Relaxed structures: TiO2

Films of TiO2 with (001) faces were cut to different thicknesses. Each has the bulk's composition, and bare surfaces. The in-plane lattice was held at the bulk's, and all atoms relaxed.

The (001) surface of TiO2 (Pnma), 4.5 Å film, relaxed in PBEsol (GPAW):
6
Lattice="5.912 0 0 0 3.7225 0 0 0 16.0395" pbc="T T F"
O 5.796 2.792 6.408
Ti 5.796 0.931 6.985
O 1.361 0.931 8.021
O 4.317 0.931 8.018
Ti 2.84 0.931 9.054
O 2.84 2.792 9.632

The (001) surface of TiO2 (Pnma), 9.0 Å film, relaxed in PBEsol (GPAW):
12
Lattice="5.912 0 0 0 3.7225 0 0 0 20.5462" pbc="T T F"
O 5.835 2.792 6.397
Ti 5.852 0.931 6.973
O 1.395 0.931 8.009
O 4.405 0.931 8.056
Ti 2.9 0.931 9.041
O 2.793 2.792 9.537
O 3.119 0.931 11.01
Ti 3.012 2.792 11.506
O 1.507 2.792 12.49
O 4.517 2.792 12.537
Ti 0.06 2.792 13.574
O 0.077 0.931 14.149

The (001) surface of TiO2 (Pnma), 13.5 Å film, relaxed in PBEsol (GPAW):
18
Lattice="5.912 0 0 0 3.7225 0 0 0 25.0528" pbc="T T F"
O 5.811 2.792 6.389
Ti 5.832 0.931 6.963
O 1.377 0.931 7.993
O 4.383 0.931 8.051
Ti 2.882 0.931 9.033
O 2.736 2.792 9.527
O 3.18 0.931 10.995
Ti 2.998 2.792 11.49
O 1.49 2.792 12.429
O 4.446 2.792 12.624
Ti 0.042 2.792 13.562
O 0.224 0.931 14.057
O 5.692 2.792 15.526
Ti 5.838 0.931 16.02
O 1.427 0.931 17.001
O 4.333 0.931 17.06
Ti 2.876 0.931 18.089
O 2.855 2.792 18.664

The (001) surface of TiO2 (Pnma), 18.0 Å film, relaxed in PBEsol (GPAW):
24
Lattice="5.912 0 0 0 3.7225 0 0 0 29.5594" pbc="T T F"
O 5.822 2.792 6.375
Ti 5.843 0.931 6.95
O 1.386 0.931 7.982
O 4.391 0.931 8.036
Ti 2.892 0.931 9.021
O 2.743 2.792 9.516
O 3.199 0.931 10.982
Ti 3.014 2.792 11.478
O 1.512 2.792 12.421
O 4.47 2.792 12.607
Ti 0.057 2.792 13.553
O 0.259 0.931 14.046
O 5.653 2.792 15.513
Ti 5.855 0.931 16.006
O 1.443 0.931 16.953
O 4.401 0.931 17.138
Ti 2.898 0.931 18.082
O 2.713 2.792 18.577
O 3.169 0.931 20.044
Ti 3.02 2.792 20.538
O 1.521 2.792 21.523
O 4.526 2.792 21.578
Ti 0.069 2.792 22.609
O 0.09 0.931 23.184
